Relaxed structures: SnSi3Ge4

In SnSi3Ge4, every Si atom was replaced by Hf or Pb. Each began in the structure of SnSi3Ge4, and the atoms and the lattice relaxed within its symmetry.

SnSi3Ge4 (P3m1), relaxed in LDA (GPAW):
{"group": "P3m1", "cell": {"a": 3.975, "c": 13.134}, "sites": [["Ge", "1a", 0, 0, 0.0839], ["Ge", "1a", 0, 0, 0.4187], ["Ge", "1a", 0, 0, 0.6025], ["Ge", "1c", "2/3", "1/3", 0.6649], ["Si", "1a", 0, 0, 0.9017], ["Si", "1b", "1/3", "2/3", 0.142], ["Si", "1c", "2/3", "1/3", 0.8485], ["Sn", "1b", "1/3", "2/3", 0.3378]]}

SnSi3Ge4 (P3m1), relaxed in BEEF-vdW (VASP):
{"group": "P3m1", "cell": {"a": 4.065, "c": 13.448}, "sites": [["Ge", "1a", 0, 0, 0.0833], ["Ge", "1a", 0, 0, 0.4183], ["Ge", "1a", 0, 0, 0.6027], ["Ge", "1c", "2/3", "1/3", 0.666], ["Si", "1a", 0, 0, 0.9021], ["Si", "1b", "1/3", "2/3", 0.1413], ["Si", "1c", "2/3", "1/3", 0.8489], ["Sn", "1b", "1/3", "2/3", 0.3374]]}

SnSi3Ge4 (P3m1), relaxed in r2SCAN+rVV10 (our DFT code):
{"group": "P3m1", "cell": {"a": 4.0, "c": 13.213}, "sites": [["Ge", "1a", 0, 0, 0.0841], ["Ge", "1a", 0, 0, 0.4187], ["Ge", "1a", 0, 0, 0.602], ["Ge", "1c", "2/3", "1/3", 0.6644], ["Si", "1a", 0, 0, 0.9022], ["Si", "1b", "1/3", "2/3", 0.1422], ["Si", "1c", "2/3", "1/3", 0.8478], ["Sn", "1b", "1/3", "2/3", 0.3387]]}

SnPb3Ge4 (P3m1), unstable to distortion according to a learned potential, relaxed in r2SCAN (our DFT code):
{"group": "P3m1", "cell": {"a": 4.39, "c": 14.847}, "sites": [["Ge", "1a", 0, 0, 0.0982], ["Ge", "1a", 0, 0, 0.4218], ["Ge", "1a", 0, 0, 0.588], ["Ge", "1c", "2/3", "1/3", 0.6306], ["Pb", "1a", 0, 0, 0.9163], ["Pb", "1b", "1/3", "2/3", 0.1644], ["Pb", "1c", "2/3", "1/3", 0.817], ["Sn", "1b", "1/3", "2/3", 0.3638]]}

SnPb3Ge4 (P3m1), unstable to distortion according to a learned potential, relaxed in PBEsol (our DFT code):
{"group": "P3m1", "cell": {"a": 4.37, "c": 14.811}, "sites": [["Ge", "1a", 0, 0, 0.0989], ["Ge", "1a", 0, 0, 0.4219], ["Ge", "1a", 0, 0, 0.5884], ["Ge", "1c", "2/3", "1/3", 0.629], ["Pb", "1a", 0, 0, 0.9172], ["Pb", "1b", "1/3", "2/3", 0.1651], ["Pb", "1c", "2/3", "1/3", 0.8154], ["Sn", "1b", "1/3", "2/3", 0.3642]]}

SnPb3Ge4 (P3m1), unstable to distortion according to a learned potential, relaxed in LDA (GPAW):
{"group": "P3m1", "cell": {"a": 4.321, "c": 14.598}, "sites": [["Ge", "1a", 0, 0, 0.0985], ["Ge", "1a", 0, 0, 0.4212], ["Ge", "1a", 0, 0, 0.5886], ["Ge", "1c", "2/3", "1/3", 0.6307], ["Pb", "1a", 0, 0, 0.9164], ["Pb", "1b", "1/3", "2/3", 0.1643], ["Pb", "1c", "2/3", "1/3", 0.817], ["Sn", "1b", "1/3", "2/3", 0.3633]]}

SnPb3Ge4 (P3m1), unstable to distortion according to a learned potential, relaxed in BEEF-vdW (VASP):
{"group": "P3m1", "cell": {"a": 4.489, "c": 15.318}, "sites": [["Ge", "1a", 0, 0, 0.0994], ["Ge", "1a", 0, 0, 0.422], ["Ge", "1a", 0, 0, 0.5867], ["Ge", "1c", "2/3", "1/3", 0.6284], ["Pb", "1a", 0, 0, 0.9185], ["Pb", "1b", "1/3", "2/3", 0.1656], ["Pb", "1c", "2/3", "1/3", 0.8147], ["Sn", "1b", "1/3", "2/3", 0.3648]]}

SnPb3Ge4 (P3m1), unstable to distortion according to a learned potential, relaxed in r2SCAN+rVV10 (our DFT code):
{"group": "P3m1", "cell": {"a": 4.362, "c": 14.782}, "sites": [["Ge", "1a", 0, 0, 0.0982], ["Ge", "1a", 0, 0, 0.4218], ["Ge", "1a", 0, 0, 0.5882], ["Ge", "1c", "2/3", "1/3", 0.6305], ["Pb", "1a", 0, 0, 0.9164], ["Pb", "1b", "1/3", "2/3", 0.1647], ["Pb", "1c", "2/3", "1/3", 0.8166], ["Sn", "1b", "1/3", "2/3", 0.3637]]}

SnPb3Ge4 (P3m1), unstable to distortion according to a learned potential, relaxed in HSE06 (our DFT code):
{"group": "P3m1", "cell": {"a": 4.378, "c": 14.877}, "sites": [["Ge", "1a", 0, 0, 0.0987], ["Ge", "1a", 0, 0, 0.4205], ["Ge", "1a", 0, 0, 0.5864], ["Ge", "1c", "2/3", "1/3", 0.6331], ["Pb", "1a", 0, 0, 0.9167], ["Pb", "1b", "1/3", "2/3", 0.1638], ["Pb", "1c", "2/3", "1/3", 0.8186], ["Sn", "1b", "1/3", "2/3", 0.3622]]}
